Hexagonal BaAg2Ga3 from first principles

This crystal was derived from BaAg2Sn3 (P6/mmm) by replacing Sn by Ga.

Our DFT code relaxed the cell in r2SCAN, with our DFT code's soft PAW datasets, plane waves to 500 eV, Gaussian smearing of 0.1 eV. A copy was also relaxed with the hybrid HSE06 (our DFT code), PBEsol (our DFT code) and the machine-learned potential SevenNet-l3i5.

Computing times, on virtual CPUs of a shared AMD EPYC server
Method | k-points | One run
r2SCAN (our DFT code) | 7×7×9 | 43 s on 1 CPU
r2SCAN (VASP) | 7×7×9 | not given
PBEsol (our DFT code) | 7×7×9 | 28 s on 1 CPU
v2-sregTM (VASP) | 7×7×9 | not given
r2SCAN+SOC (our DFT code) | 7×7×9 | 70 s on 1 CPU
HSE06 (our DFT code) | 6×6×7 | 78 s on 4 CPUs
SevenNet-l3i5 | n/a | under 1 s on 1 CPU
One run is the wall time to compute the 6-atom cell from scratch, at fixed geometry with those k-points, plus any analysis of its bands, orbitals and charges, which differs between methods.

HSE06 tends to make a metal's bands too wide and its moments too large, so a GGA is often nearer to measurement. The density of states is a broadened average over interpolated bands, and can be 20% or more from the value at the Fermi level itself. A review of the runs doubts the density of states from HSE06 (our DFT code), as the k-mesh, or the interpolation on it, may be too coarse.

data_BaAg2Ga3
_symmetry_space_group_name_H-M 'P6/mmm'
_symmetry_Int_Tables_number 191
_cell_length_a 5.768
_cell_length_b 5.768
_cell_length_c 4.467
_cell_angle_alpha 90
_cell_angle_beta 90
_cell_angle_gamma 120
loop_
_atom_site_label
_atom_site_fract_x
_atom_site_fract_y
_atom_site_fract_z
Ag1 0.3333 0.6667 0
Ga1 0 0.5 0.5
Ba1 0 0 0

At 0 K, PBEsol finds no imaginary vibration at the zone centre, though SevenNet-l3i5 finds it unstable, with imaginary vibration in a supercell of 48 atoms (down to 30i cm⁻¹).

Formation energy (eV/atom): r2SCAN gives −0.279, HSE06 gives −0.285, PBEsol gives −0.304, SevenNet-l3i5 gives −0.294
Volume per atom (Å³): r2SCAN gives 21.45, HSE06 gives 21.86, PBEsol gives 20.76, SevenNet-l3i5 gives 22.55
Bulk modulus (GPa): PBEsol gives 66, SevenNet-l3i5 gives 46
Density of states at E_F (states/eV per atom): r2SCAN gives 0.39, HSE06 gives 0.34, PBEsol gives 0.39
Shear modulus (GPa): PBEsol gives 32, SevenNet-l3i5 gives 6
Debye temperature from elasticity (K): PBEsol gives 251, SevenNet-l3i5 gives 114

It has no band gap in r2SCAN. It has none in HSE06 either. With 9×9×11 k-points in place of 7×7×9, r2SCAN gives a density of states at E_F of 0.35 states/eV per atom.